Relaxed structures: HgZn5Se3Te3

One point defect at a time was put into HgZn5Se3Te3: Zn vacancy (site 4 of 5); Se vacancy (next to 2 Hg and 2 Zn); Se-on-Te antisite (site 2 of 3). The perfect cell has 36 atoms. Its lattice was held, and the atoms relaxed.

A neutral Zn vacancy (site 4 of 5) in HgZn5Se3Te3 (Cm), 36-atom cell, relaxed in r2SCAN:
35
Lattice="-7.8149 6.32 -0.0045 7.8149 6.32 0.0045 2.7463 0 -9.7149" pbc="T T T"
Zn -0.695 6.339 -9.288
Zn 7.12 8.408 -9.283
Zn 7.182 4.213 -9.201
Hg 3.283 2.266 -8.496
Hg 3.283 6.161 -8.496
Hg 3.334 10.533 -8.517
Se -4.794 6.35 -6.97
Se 3.021 8.397 -6.965
Se 3.132 4.213 -6.75
Te -0.499 2.087 -6.637
Te -0.499 6.34 -6.637
Te -0.656 10.533 -6.568
Zn 0.879 4.213 -5.847
Zn 8.645 6.229 -5.822
Zn 0.83 8.518 -5.826
Zn -2.875 6.398 -5.46
Zn 4.94 8.349 -5.456
Te 4.76 6.174 -3.977
Te -3.055 8.573 -3.982
Te -3.071 4.213 -3.943
Se 1.088 4.213 -3.345
Se -6.704 6.329 -3.35
Se 1.11 8.418 -3.345
Zn 2.392 2.123 -2.818
Zn 2.392 6.304 -2.818
Zn 2.331 10.533 -2.8
Zn 6.702 6.307 -2.163
Zn -1.113 8.439 -2.168
Zn -1.101 4.213 -2.142
Se -1.307 2.103 -0.8
Se -1.307 6.324 -0.8
Se -1.286 10.533 -0.783
Te -4.849 4.213 -0.236
Te 2.949 6.296 -0.216
Te -4.866 8.451 -0.221

A neutral Zn vacancy (site 4 of 5) in HgZn5Se3Te3 (Cm), 36-atom cell, relaxed in PBEsol:
35
Lattice="-7.7543 6.2783 -0.0071 7.7543 6.2783 0.0071 2.7216 0 -9.6361" pbc="T T T"
Zn -0.695 6.301 -9.211
Zn 7.059 8.348 -9.204
Zn 7.121 4.186 -9.114
Hg 3.297 10.464 -8.451
Hg 3.245 2.244 -8.422
Hg 3.245 6.127 -8.422
Se -4.763 6.307 -6.918
Se 2.991 8.343 -6.911
Se 3.15 4.186 -6.674
Te -0.495 2.074 -6.582
Te -0.495 6.297 -6.582
Te -0.704 10.464 -6.495
Zn 0.888 4.186 -5.803
Zn 8.566 6.179 -5.769
Zn 0.811 8.47 -5.776
Zn -2.854 6.362 -5.41
Zn 4.9 8.287 -5.403
Te 4.73 6.081 -3.98
Te -3.024 8.568 -3.988
Te -3.047 4.186 -3.913
Se 1.08 4.186 -3.318
Se -6.649 6.29 -3.322
Se 1.105 8.359 -3.314
Zn 2.387 2.114 -2.802
Zn 2.387 6.257 -2.802
Zn 2.312 10.464 -2.775
Zn 6.64 6.267 -2.152
Zn -1.114 8.383 -2.159
Zn -1.096 4.186 -2.123
Se -1.291 2.088 -0.792
Se -1.291 6.283 -0.792
Se -1.276 10.464 -0.777
Te -4.811 4.186 -0.231
Te 2.925 6.251 -0.213
Te -4.83 8.399 -0.22

A neutral Se vacancy (next to 2 Hg and 2 Zn) in HgZn5Se3Te3 (Cm), 36-atom cell, relaxed in r2SCAN:
35
Lattice="-7.8149 6.32 -0.0045 7.8149 6.32 0.0045 2.7463 0 -9.7149" pbc="T T T"
Zn 7.091 4.213 -9.477
Zn -0.671 6.363 -9.431
Zn 7.144 8.384 -9.427
Hg 3.305 10.533 -8.558
Hg 3.206 2.849 -8.128
Hg 3.206 5.578 -8.128
Se -4.771 6.537 -7.122
Se 3.044 8.21 -7.118
Te -0.491 2.06 -6.717
Te -0.491 6.367 -6.717
Te -0.335 10.533 -6.729
Zn 8.774 6.346 -5.824
Zn 0.959 8.401 -5.829
Zn 0.319 4.213 -5.584
Zn -2.903 6.346 -5.576
Zn 4.912 8.4 -5.571
Zn 5.428 4.213 -5.172
Te -3.09 4.213 -4.031
Te 4.734 6.347 -3.922
Te -3.08 8.4 -3.927
Se -6.69 6.33 -3.372
Se 1.125 8.416 -3.367
Se 1.094 4.213 -3.319
Zn 2.351 10.533 -2.81
Zn 2.334 2.105 -2.712
Zn 2.334 6.322 -2.712
Zn -1.17 4.213 -2.135
Zn 6.75 6.377 -2.127
Zn -1.065 8.369 -2.131
Se -1.281 10.533 -0.857
Se -1.238 2.131 -0.783
Se -1.238 6.295 -0.783
Te -4.84 4.213 -0.257
Te -4.964 8.434 -0.151
Te 2.85 6.313 -0.146

A neutral Se vacancy (next to 2 Hg and 2 Zn) in HgZn5Se3Te3 (Cm), 36-atom cell, relaxed in PBEsol:
35
Lattice="-7.7543 6.2783 -0.0071 7.7543 6.2783 0.0071 2.7216 0 -9.6361" pbc="T T T"
Zn 7.032 4.186 -9.391
Zn -0.667 6.319 -9.351
Zn 7.087 8.33 -9.344
Hg 3.267 10.464 -8.475
Hg 3.172 2.82 -8.087
Hg 3.172 5.551 -8.087
Se -4.738 6.496 -7.075
Se 3.016 8.153 -7.068
Te -0.488 2.038 -6.668
Te -0.488 6.333 -6.668
Te -0.339 10.464 -6.686
Zn 8.701 6.298 -5.771
Zn 0.947 8.352 -5.778
Zn 0.332 4.186 -5.555
Zn -2.881 6.303 -5.533
Zn 4.874 8.347 -5.526
Zn 5.346 4.186 -5.163
Te -3.061 4.186 -3.996
Te 4.696 6.31 -3.883
Te -3.058 8.339 -3.89
Se 1.089 4.186 -3.288
Se -6.636 6.287 -3.342
Se 1.118 8.363 -3.335
Zn 2.337 10.464 -2.781
Zn 2.316 2.092 -2.687
Zn 2.316 6.279 -2.687
Zn -1.158 4.186 -2.12
Zn 6.697 6.329 -2.108
Zn -1.057 8.32 -2.115
Se -1.211 2.118 -0.766
Se -1.211 6.253 -0.766
Se -1.266 10.464 -0.843
Te -4.803 4.186 -0.246
Te 2.819 6.272 -0.132
Te -4.935 8.377 -0.139

A neutral Se-on-Te antisite (site 2 of 3) in HgZn5Se3Te3 (Cm), 36-atom cell, relaxed in r2SCAN:
36
Lattice="-7.8149 6.32 -0.0045 7.8149 6.32 0.0045 2.7463 0 -9.7149" pbc="T T T"
Zn 7.138 4.209 -9.284
Zn -0.691 6.32 -9.296
Zn 7.138 8.431 -9.284
Hg 3.323 6.32 -8.576
Hg 3.314 2.121 -8.525
Hg 3.314 10.519 -8.525
Se 3.02 4.242 -6.918
Se -4.813 6.32 -6.945
Se 3.02 8.398 -6.918
Te -0.525 2.097 -6.622
Te -0.506 6.32 -6.645
Te -0.525 10.543 -6.622
Zn 0.816 4.21 -5.79
Zn 8.637 6.32 -5.785
Zn 0.816 8.43 -5.79
Zn -2.871 6.32 -5.464
Zn 4.93 4.317 -5.375
Zn 4.93 8.323 -5.375
Te -3.063 4.192 -3.915
Se 4.761 6.32 -3.911
Te -3.063 8.448 -3.915
Se 1.14 4.235 -3.34
Se -6.746 6.32 -3.339
Se 1.14 8.405 -3.34
Zn 2.342 2.102 -2.794
Zn 2.483 6.32 -2.848
Zn 2.342 10.537 -2.794
Zn 6.633 6.32 -2.206
Zn -1.073 4.218 -2.147
Zn -1.073 8.422 -2.147
Se -1.301 2.099 -0.817
Se -1.302 6.32 -0.803
Se -1.301 10.541 -0.817
Te 2.989 6.32 -0.256
Te -4.86 4.211 -0.231
Te -4.86 8.429 -0.231

A neutral Se-on-Te antisite (site 2 of 3) in HgZn5Se3Te3 (Cm), 36-atom cell, relaxed in PBEsol:
36
Lattice="-7.7543 6.2783 -0.0071 7.7543 6.2783 0.0071 2.7216 0 -9.6361" pbc="T T T"
Zn 7.076 4.181 -9.208
Zn -0.691 6.278 -9.225
Zn 7.076 8.376 -9.208
Hg 3.271 2.106 -8.458
Hg 3.279 6.278 -8.502
Hg 3.271 10.451 -8.458
Se 2.994 4.211 -6.867
Se -4.777 6.278 -6.897
Se 2.994 8.346 -6.867
Te -0.522 2.083 -6.572
Te -0.5 6.278 -6.596
Te -0.522 10.473 -6.572
Zn 0.805 4.182 -5.741
Zn 8.567 6.278 -5.734
Zn 0.805 8.375 -5.741
Zn -2.845 6.278 -5.424
Zn 4.894 4.288 -5.333
Zn 4.894 8.269 -5.333
Te -3.038 4.165 -3.886
Se 4.725 6.278 -3.878
Te -3.038 8.391 -3.886
Se 1.134 4.207 -3.309
Se -6.691 6.278 -3.311
Se 1.134 8.35 -3.309
Zn 2.325 2.088 -2.768
Zn 2.465 6.278 -2.82
Zn 2.325 10.469 -2.768
Zn 6.58 6.278 -2.185
Zn -1.064 4.191 -2.13
Zn -1.064 8.366 -2.13
Se -1.287 2.086 -0.81
Se -1.288 6.278 -0.798
Se -1.287 10.47 -0.81
Te -4.824 4.183 -0.227
Te 2.962 6.278 -0.246
Te -4.824 8.374 -0.227
